Relaxed structures: Mo12S15Br

A second Br atom was put on S sites at different distances from the first, in Br-doped Mo3S4. All runs used one cell of 28 atoms, in which the atoms and the lattice relaxed.

Mo12S15Br (R3), relaxed in r2SCAN:
{"group": "R3", "cell": {"a": 9.341, "c": 21.593}, "sites": [["Br", "3a", 0, 0, 0.9018], ["Mo", "9b", 0.0128, 0.8377, 0.8036], ["Mo", "9b", 0.0129, 0.8417, 0.3048], ["Mo", "9b", 0.1726, 0.0144, 0.6956], ["Mo", "9b", 0.1731, 0.0144, 0.1941], ["S", "3a", 0, 0, 0.1079], ["S", "3a", 0, 0, 0.391], ["S", "3a", 0, 0, 0.6094], ["S", "9b", 0.0188, 0.6372, 0.375], ["S", "9b", 0.0207, 0.6374, 0.8742], ["S", "9b", 0.0468, 0.3555, 0.9578], ["S", "9b", 0.0489, 0.3552, 0.4582]]}

Mo12S15Br (R3), relaxed in PBEsol:
{"group": "R3", "cell": {"a": 9.215, "c": 21.411}, "sites": [["Br", "3a", 0, 0, 0.9012], ["Mo", "9b", 0.0152, 0.8395, 0.305], ["Mo", "9b", 0.0153, 0.8369, 0.8041], ["Mo", "9b", 0.173, 0.4895, 0.8608], ["Mo", "9b", 0.1735, 0.4898, 0.3617], ["S", "3a", 0, 0, 0.1081], ["S", "3a", 0, 0, 0.3911], ["S", "3a", 0, 0, 0.6091], ["S", "9b", 0.0162, 0.6332, 0.375], ["S", "9b", 0.0175, 0.6332, 0.8742], ["S", "9b", 0.0483, 0.3528, 0.9581], ["S", "9b", 0.0497, 0.3523, 0.4582]]}

Mo6S7Br (P1), close pair, relaxed in r2SCAN:
28
Lattice="4.7531 2.7473 -7.1607 -4.674 2.6417 -7.1484 0.0516 5.6652 7.2563" pbc="T T T"
Br 0.067 5.482 -12.176
Mo -0.812 4.05 -10.096
Mo 1.643 5.364 -10.037
Mo -0.612 6.805 -10.018
S -1.584 3.094 -8.042
S 2.891 5.295 -7.972
S -1.194 7.986 -7.981
Mo 0.726 4.097 -7.852
Mo -1.51 5.51 -7.762
Mo 0.864 6.682 -7.833
Br 1.783 8.65 -6.254
S 0.018 5.446 -5.932
S -1.121 2.516 -4.446
S 3.226 6.02 -4.337
S -1.819 8.042 -4.305
S 1.969 2.945 -2.696
S -3.055 5.017 -2.67
S 1.373 8.597 -2.669
S -0.048 5.591 -1.113
Mo -0.531 7.003 0.747
Mo -0.747 4.288 0.761
Mo 1.559 5.503 0.764
S 1.261 3.022 0.979
S 1.632 8.001 0.978
Mo 0.764 4.197 3.04
Mo -1.342 5.705 3.004
Mo 1.013 6.972 3.112
S 0.171 5.623 4.908

Mo6S7Br (P1), close pair, relaxed in PBEsol:
28
Lattice="4.631 2.648 -7.1336 -4.613 2.6166 -7.1335 0.0178 5.4422 7.2003" pbc="T T T"
Br 0.003 5.353 -12.134
Mo -0.867 3.972 -10.079
Mo 1.606 5.188 -10.058
Mo -0.673 6.719 -10.058
S -1.59 3.012 -8.021
S 2.814 5.069 -7.973
S -1.175 7.827 -8.02
Mo 0.683 3.896 -7.756
Mo 0.838 6.505 -7.796
Mo -1.566 5.41 -7.74
Br 1.664 8.406 -6.228
S -0.01 5.277 -5.906
S -1.116 2.478 -4.426
S 3.037 5.816 -4.384
S -1.82 7.77 -4.373
S 1.877 2.898 -2.681
S -3.017 4.91 -2.658
S 1.231 8.243 -2.605
S 0.023 5.407 -1.159
Mo -0.828 4.141 0.699
Mo 1.585 5.273 0.666
Mo -0.589 6.797 0.708
S 1.183 2.876 0.94
S 1.642 7.685 0.957
Mo 0.701 3.992 3.023
Mo -1.491 5.536 3.054
Mo 0.949 6.697 3.055
S 0.039 5.391 4.882

Mo6S7Br (P1), middle pair, relaxed in r2SCAN:
28
Lattice="4.7049 2.7271 -7.1911 -4.7697 2.7458 -7.2256 0.0159 5.448 7.1993" pbc="T T T"
Br -0.035 5.471 -12.294
Mo -0.898 4.205 -10.188
Mo 1.527 5.377 -10.16
Mo -0.759 6.934 -10.195
S 2.776 5.228 -8.119
S -1.246 8.067 -8.121
Mo 0.647 4.142 -7.898
Mo -1.542 5.641 -7.901
Mo 0.821 6.774 -7.873
S 1.887 8.287 -6.262
S -0.044 5.481 -6.016
S 3.106 5.867 -4.467
S -1.963 8.028 -4.497
S -1.187 2.531 -4.426
S -3.191 5.069 -2.768
S 1.947 2.978 -2.709
S 1.157 8.394 -2.73
S 0.034 5.357 -1.195
Br -1.859 8.451 -0.869
Mo -0.847 4.105 0.635
Mo 1.552 5.338 0.661
Mo -0.637 6.695 0.756
S 1.253 2.901 0.883
S 1.565 7.8 0.869
Mo 0.687 4.092 2.975
Mo -1.563 5.542 3.008
Mo 0.896 6.776 3.008
S -0.048 5.536 4.859

Mo6S7Br (P1), middle pair, relaxed in PBEsol:
28
Lattice="4.5881 2.6898 -7.1417 -4.6786 2.7198 -7.1895 0.0191 5.3375 7.1386" pbc="T T T"
Br -0.054 5.399 -12.203
Mo -0.947 4.131 -10.147
Mo 1.511 5.285 -10.116
Mo -0.745 6.854 -10.141
S 2.712 5.111 -8.068
S -1.207 7.96 -8.077
Mo 0.596 4.029 -7.827
Mo -1.581 5.567 -7.838
Mo 0.84 6.686 -7.798
S -0.067 5.407 -5.973
S -1.92 7.842 -4.499
S -1.158 2.535 -4.443
S 2.999 5.775 -4.436
S 1.87 2.952 -2.694
S -3.066 4.988 -2.728
S 1.099 8.23 -2.722
S 0.002 5.312 -1.221
Br -1.89 8.324 -0.915
Mo -0.875 4.031 0.612
Mo 1.544 5.234 0.625
Mo -0.64 6.659 0.676
S 1.571 7.667 0.844
S 1.2 2.832 0.892
S -2.776 5.544 0.904
Mo 0.681 3.938 2.983
Mo -1.554 5.471 2.971
Mo 0.894 6.652 2.966
S -0.022 5.378 4.814

Mo6S7Br (R-3), far pair, relaxed in r2SCAN:
{"group": "R-3", "cell": {"a": 9.438, "c": 21.303}, "sites": [["Br", "6c", 0, 0, 0.3472], ["Mo", "18f", 0.0133, 0.8404, 0.553], ["Mo", "18f", 0.0135, 0.8438, 0.0553], ["S", "6c", 0, 0, 0.1431], ["S", "18f", 0.0221, 0.637, 0.1238], ["S", "18f", 0.0239, 0.6396, 0.6235]]}

Mo6S7Br (R-3), far pair, relaxed in PBEsol:
{"group": "R-3", "cell": {"a": 9.298, "c": 21.136}, "sites": [["Br", "6c", 0, 0, 0.3477], ["Mo", "18f", 0.016, 0.8416, 0.0556], ["Mo", "18f", 0.0162, 0.8393, 0.5539], ["S", "6c", 0, 0, 0.1431], ["S", "18f", 0.019, 0.6332, 0.1242], ["S", "18f", 0.0205, 0.6348, 0.6235]]}
